Relaxed structures: HfTiCu

Films of HfTiCu with (110) faces were cut to different thicknesses. Each has the bulk's composition, and bare surfaces. The in-plane lattice was held at the bulk's, and all atoms relaxed.

HfTiCu (I4mm), relaxed in PBEsol:
{"group": "I4mm", "cell": {"a": 3.039, "c": 10.682}, "sites": [["Cu", "2a", 0, 0, 0.3251], ["Hf", "2a", 0, 0, 0.9993], ["Ti", "2a", 0, 0, 0.6833]]}

The (110) surface of HfTiCu (I4mm), 4.3 Å film, relaxed in r2SCAN:
6
Lattice="5.8248 0.0131 0 -1.6134 4.0109 0 0 0 15.1486" pbc="T T F"
Hf -0.753 2.027 6.509
Cu 1.658 0.667 6.717
Ti 2.423 3.304 6.671
Cu 0.852 2.672 8.432
Ti 3.229 1.299 8.478
Hf 0.053 0.021 8.639

The (110) surface of HfTiCu (I4mm), 4.3 Å film, relaxed in PBEsol:
6
Lattice="5.7571 -0.0001 0 -1.6037 3.9868 0 0 0 15.1486" pbc="T T F"
Hf -0.751 2.014 6.514
Cu 1.64 0.66 6.688
Ti 2.386 3.276 6.679
Ti 3.188 1.282 8.47
Cu 0.838 2.653 8.461
Hf 0.051 0.021 8.634

The (110) surface of HfTiCu (I4mm), 6.4 Å film, relaxed in r2SCAN:
9
Lattice="5.8248 0.0131 0 -1.6134 4.0109 0 0 0 17.2972" pbc="T T F"
Hf -0.732 2.035 6.453
Cu 1.73 0.696 6.659
Ti 2.318 3.262 6.661
Hf 0.059 0.024 8.649
Ti 3.272 1.316 8.649
Cu 0.827 2.662 8.649
Cu 1.73 0.696 10.638
Ti 2.318 3.262 10.637
Hf -0.732 2.035 10.845

The (110) surface of HfTiCu (I4mm), 6.4 Å film, relaxed in PBEsol:
9
Lattice="5.7571 -0.0001 0 -1.6037 3.9868 0 0 0 17.2972" pbc="T T F"
Hf -0.736 2.02 6.457
Cu 1.716 0.69 6.663
Ti 2.288 3.236 6.669
Hf 0.055 0.022 8.649
Ti 3.235 1.301 8.649
Cu 0.803 2.639 8.649
Cu 1.716 0.69 10.634
Ti 2.288 3.236 10.628
Hf -0.736 2.02 10.84

The (110) surface of HfTiCu (I4mm), 8.6 Å film, relaxed in r2SCAN:
12
Lattice="5.8248 0.0131 0 -1.6134 4.0109 0 0 0 19.4458" pbc="T T F"
Hf -0.728 2.037 6.5
Cu 1.727 0.695 6.643
Ti 2.322 3.264 6.615
Hf 0.013 0.005 8.619
Ti 3.221 1.296 8.622
Cu 0.906 2.694 8.605
Cu 1.713 0.689 10.841
Hf -0.794 2.011 10.826
Ti 2.414 3.301 10.824
Ti 3.129 1.259 12.83
Cu 0.921 2.7 12.803
Hf 0.079 0.032 12.946

The (110) surface of HfTiCu (I4mm), 8.6 Å film, relaxed in PBEsol:
12
Lattice="5.7571 -0.0001 0 -1.6037 3.9868 0 0 0 19.4458" pbc="T T F"
Hf -0.734 2.021 6.511
Cu 1.712 0.689 6.648
Ti 2.283 3.234 6.631
Hf 0.012 0.005 8.619
Ti 3.185 1.281 8.623
Cu 0.895 2.676 8.657
Cu 1.696 0.682 10.789
Hf -0.79 1.998 10.827
Ti 2.383 3.275 10.823
Ti 3.085 1.241 12.815
Cu 0.91 2.682 12.797
Hf 0.068 0.027 12.935

The (110) surface of HfTiCu (I4mm), 10.7 Å film, relaxed in r2SCAN:
15
Lattice="5.8248 0.0131 0 -1.6134 4.0109 0 0 0 21.5944" pbc="T T F"
Hf -0.722 2.04 6.501
Cu 1.716 0.69 6.644
Ti 2.331 3.267 6.591
Hf 0.013 0.005 8.636
Ti 3.209 1.291 8.613
Cu 0.914 2.698 8.598
Cu 1.765 0.71 10.797
Hf -0.802 2.007 10.797
Ti 2.365 3.281 10.797
Hf 0.013 0.005 12.959
Ti 3.209 1.291 12.981
Cu 0.914 2.698 12.997
Cu 1.716 0.69 14.951
Ti 2.331 3.267 15.003
Hf -0.722 2.04 15.093

The (110) surface of HfTiCu (I4mm), 10.7 Å film, relaxed in PBEsol:
15
Lattice="5.7571 -0.0001 0 -1.6037 3.9868 0 0 0 21.5944" pbc="T T F"
Hf -0.728 2.023 6.525
Ti 2.295 3.239 6.615
Cu 1.699 0.683 6.65
Hf 0.013 0.005 8.643
Ti 3.167 1.274 8.623
Cu 0.901 2.678 8.642
Cu 1.746 0.702 10.797
Hf -0.799 1.995 10.797
Ti 2.338 3.256 10.797
Hf 0.013 0.005 12.952
Ti 3.167 1.274 12.971
Cu 0.901 2.678 12.953
Cu 1.699 0.683 14.944
Ti 2.295 3.239 14.979
Hf -0.728 2.023 15.069
